Relaxed structures: SrCoGa5

In SrCoGa5, one Sr atom in 4 was replaced by Ba, La or Hf. All runs used one cell of 28 atoms, in which the atoms and the lattice relaxed.

SrCoGa5 (P4/mmm), relaxed in r2SCAN:
{"group": "P4/mmm", "cell": {"a": 4.291, "c": 7.008}, "sites": [["Co", "1b", 0, 0, 0.5], ["Ga", "1c", 0.5, 0.5, 0], ["Ga", "4i", 0, 0.5, 0.3192], ["Sr", "1a", 0, 0, 0]]}

SrCoGa5 (P4/mmm), relaxed in PBEsol:
{"group": "P4/mmm", "cell": {"a": 4.254, "c": 6.955}, "sites": [["Co", "1b", 0, 0, 0.5], ["Ga", "1c", 0.5, 0.5, 0], ["Ga", "4i", 0, 0.5, 0.3171], ["Sr", "1a", 0, 0, 0]]}

SrCoGa5 (P4/mmm), relaxed in r2SCAN+SOC:
{"group": "P4/mmm", "cell": {"a": 4.29, "c": 7.013}, "sites": [["Co", "1b", 0, 0, 0.5], ["Ga", "1c", 0.5, 0.5, 0], ["Ga", "4i", 0, 0.5, 0.3193], ["Sr", "1a", 0, 0, 0]]}

SrCoGa5 (P4/mmm), relaxed in HSE06:
{"group": "P4/mmm", "cell": {"a": 4.289, "c": 7.02}, "sites": [["Co", "1b", 0, 0, 0.5], ["Ga", "1c", 0.5, 0.5, 0], ["Ga", "4i", 0, 0.5, 0.3187], ["Sr", "1a", 0, 0, 0]]}

SrCoGa5 (P4/mmm), relaxed in HSE12s:
{"group": "P4/mmm", "cell": {"a": 4.285, "c": 7.013}, "sites": [["Co", "1b", 0, 0, 0.5], ["Ga", "1c", 0.5, 0.5, 0], ["Ga", "4i", 0, 0.5, 0.3186], ["Sr", "1a", 0, 0, 0]]}

Ba substituting for Sr in SrCoGa5 (P4/mmm), 1 in 4, relaxed in r2SCAN:
{"group": "I4/mmm", "cell": {"a": 8.637, "c": 14.179}, "sites": [["Ba", "2a", 0, 0, 0], ["Co", "4d", 0, 0.5, 0.25], ["Co", "4e", 0, 0, 0.2507], ["Ga", "8h", 0.2452, 0.2452, 0.5], ["Ga", "16n", 0, 0.2489, 0.3418], ["Ga", "16n", 0, 0.2533, 0.1632], ["Sr", "2b", 0, 0, 0.5], ["Sr", "4c", 0, 0.5, 0]]}

Ba substituting for Sr in SrCoGa5 (P4/mmm), 1 in 4, relaxed in PBEsol:
{"group": "I4/mmm", "cell": {"a": 8.558, "c": 14.051}, "sites": [["Ba", "2a", 0, 0, 0], ["Co", "4d", 0, 0.5, 0.25], ["Co", "4e", 0, 0, 0.251], ["Ga", "8h", 0.2459, 0.2459, 0.5], ["Ga", "16n", 0, 0.2493, 0.3425], ["Ga", "16n", 0, 0.2527, 0.1616], ["Sr", "2b", 0, 0, 0.5], ["Sr", "4c", 0, 0.5, 0]]}

Ba substituting for Sr in SrCoGa5 (P4/mmm), 1 in 4, relaxed in r2SCAN+SOC:
{"group": "I4/mmm", "cell": {"a": 8.636, "c": 14.18}, "sites": [["Ba", "2a", 0, 0, 0], ["Co", "4d", 0, 0.5, 0.25], ["Co", "4e", 0, 0, 0.2507], ["Ga", "8h", 0.2452, 0.2452, 0.5], ["Ga", "16n", 0, 0.2489, 0.3417], ["Ga", "16n", 0, 0.2532, 0.1632], ["Sr", "2b", 0, 0, 0.5], ["Sr", "4c", 0, 0.5, 0]]}

Ba substituting for Sr in SrCoGa5 (P4/mmm), 1 in 4, relaxed in HSE06:
{"group": "I4/mmm", "cell": {"a": 8.631, "c": 14.184}, "sites": [["Ba", "2a", 0, 0, 0], ["Co", "4d", 0, 0.5, 0.25], ["Co", "4e", 0, 0, 0.2504], ["Ga", "8h", 0.2459, 0.2459, 0.5], ["Ga", "16n", 0, 0.2489, 0.3417], ["Ga", "16n", 0, 0.2531, 0.1625], ["Sr", "2b", 0, 0, 0.5], ["Sr", "4c", 0, 0.5, 0]]}

Ba substituting for Sr in SrCoGa5 (P4/mmm), 1 in 4, relaxed in HSE12s:
{"group": "I4/mmm", "cell": {"a": 8.626, "c": 14.171}, "sites": [["Ba", "2a", 0, 0, 0], ["Co", "4d", 0, 0.5, 0.25], ["Co", "4e", 0, 0, 0.2504], ["Ga", "8h", 0.2459, 0.2459, 0.5], ["Ga", "16n", 0, 0.2489, 0.3418], ["Ga", "16n", 0, 0.2533, 0.1625], ["Sr", "2b", 0, 0, 0.5], ["Sr", "4c", 0, 0.5, 0]]}

La substituting for Sr in SrCoGa5 (P4/mmm), 1 in 4, relaxed in r2SCAN:
{"group": "I4/mmm", "cell": {"a": 8.587, "c": 14.001}, "sites": [["Co", "4d", 0, 0.5, 0.25], ["Co", "4e", 0, 0, 0.2487], ["Ga", "8h", 0.2493, 0.2493, 0.5], ["Ga", "16n", 0, 0.2493, 0.3403], ["Ga", "16n", 0, 0.2516, 0.1594], ["La", "2a", 0, 0, 0], ["Sr", "2b", 0, 0, 0.5], ["Sr", "4c", 0, 0.5, 0]]}

La substituting for Sr in SrCoGa5 (P4/mmm), 1 in 4, relaxed in PBEsol:
{"group": "I4/mmm", "cell": {"a": 8.516, "c": 13.892}, "sites": [["Co", "4d", 0, 0.5, 0.25], ["Co", "4e", 0, 0, 0.2487], ["Ga", "8h", 0.2493, 0.2493, 0.5], ["Ga", "16n", 0, 0.2493, 0.3412], ["Ga", "16n", 0, 0.2515, 0.1583], ["La", "2a", 0, 0, 0], ["Sr", "2b", 0, 0, 0.5], ["Sr", "4c", 0, 0.5, 0]]}

La substituting for Sr in SrCoGa5 (P4/mmm), 1 in 4, relaxed in r2SCAN+SOC:
{"group": "I4/mmm", "cell": {"a": 8.588, "c": 13.995}, "sites": [["Co", "4d", 0, 0.5, 0.25], ["Co", "4e", 0, 0, 0.2487], ["Ga", "8h", 0.2493, 0.2493, 0.5], ["Ga", "16n", 0, 0.2493, 0.3403], ["Ga", "16n", 0, 0.2516, 0.1594], ["La", "2a", 0, 0, 0], ["Sr", "2b", 0, 0, 0.5], ["Sr", "4c", 0, 0.5, 0]]}

La substituting for Sr in SrCoGa5 (P4/mmm), 1 in 4, relaxed in HSE06:
{"group": "I4/mmm", "cell": {"a": 8.584, "c": 14.013}, "sites": [["Co", "4d", 0, 0.5, 0.25], ["Co", "4e", 0, 0, 0.2487], ["Ga", "8h", 0.2491, 0.2491, 0.5], ["Ga", "16n", 0, 0.2492, 0.3405], ["Ga", "16n", 0, 0.2514, 0.1591], ["La", "2a", 0, 0, 0], ["Sr", "2b", 0, 0, 0.5], ["Sr", "4c", 0, 0.5, 0]]}

La substituting for Sr in SrCoGa5 (P4/mmm), 1 in 4, relaxed in HSE12s:
{"group": "I4/mmm", "cell": {"a": 8.579, "c": 14.004}, "sites": [["Co", "4d", 0, 0.5, 0.25], ["Co", "4e", 0, 0, 0.2488], ["Ga", "8h", 0.249, 0.249, 0.5], ["Ga", "16n", 0, 0.2491, 0.3406], ["Ga", "16n", 0, 0.2515, 0.1593], ["La", "2a", 0, 0, 0], ["Sr", "2b", 0, 0, 0.5], ["Sr", "4c", 0, 0.5, 0]]}

Hf substituting for Sr in SrCoGa5 (P4/mmm), 1 in 4, relaxed in r2SCAN:
{"group": "I4/mmm", "cell": {"a": 8.465, "c": 13.757}, "sites": [["Co", "4d", 0, 0.5, 0.25], ["Co", "4e", 0, 0, 0.2496], ["Ga", "8h", 0.2409, 0.2409, 0], ["Ga", "16n", 0, 0.2435, 0.1535], ["Ga", "16n", 0, 0.2518, 0.3384], ["Hf", "2a", 0, 0, 0], ["Sr", "2b", 0, 0, 0.5], ["Sr", "4c", 0, 0.5, 0]]}

Hf substituting for Sr in SrCoGa5 (P4/mmm), 1 in 4, relaxed in PBEsol:
{"group": "I4/mmm", "cell": {"a": 8.402, "c": 13.669}, "sites": [["Co", "4d", 0, 0.5, 0.25], ["Co", "4e", 0, 0, 0.249], ["Ga", "8h", 0.2421, 0.2421, 0], ["Ga", "16n", 0, 0.2446, 0.1532], ["Ga", "16n", 0, 0.2513, 0.3397], ["Hf", "2a", 0, 0, 0], ["Sr", "2b", 0, 0, 0.5], ["Sr", "4c", 0, 0.5, 0]]}

Hf substituting for Sr in SrCoGa5 (P4/mmm), 1 in 4, relaxed in r2SCAN+SOC:
{"group": "I4/mmm", "cell": {"a": 8.464, "c": 13.757}, "sites": [["Co", "4d", 0, 0.5, 0.25], ["Co", "4e", 0, 0, 0.2496], ["Ga", "8h", 0.241, 0.241, 0], ["Ga", "16n", 0, 0.2435, 0.1535], ["Ga", "16n", 0, 0.2519, 0.3384], ["Hf", "2a", 0, 0, 0], ["Sr", "2b", 0, 0, 0.5], ["Sr", "4c", 0, 0.5, 0]]}

Hf substituting for Sr in SrCoGa5 (P4/mmm), 1 in 4, relaxed in HSE06:
{"group": "I4/mmm", "cell": {"a": 8.462, "c": 13.787}, "sites": [["Co", "4d", 0, 0.5, 0.25], ["Co", "4e", 0, 0, 0.2501], ["Ga", "8h", 0.2419, 0.2419, 0], ["Ga", "16n", 0, 0.2434, 0.1536], ["Ga", "16n", 0, 0.252, 0.3387], ["Hf", "2a", 0, 0, 0], ["Sr", "2b", 0, 0, 0.5], ["Sr", "4c", 0, 0.5, 0]]}

Hf substituting for Sr in SrCoGa5 (P4/mmm), 1 in 4, relaxed in HSE12s:
{"group": "I4/mmm", "cell": {"a": 8.452, "c": 13.787}, "sites": [["Co", "4d", 0, 0.5, 0.25], ["Co", "4e", 0, 0, 0.2504], ["Ga", "8h", 0.242, 0.242, 0], ["Ga", "16n", 0, 0.2432, 0.1537], ["Ga", "16n", 0, 0.252, 0.3386], ["Hf", "2a", 0, 0, 0], ["Sr", "2b", 0, 0, 0.5], ["Sr", "4c", 0, 0.5, 0]]}
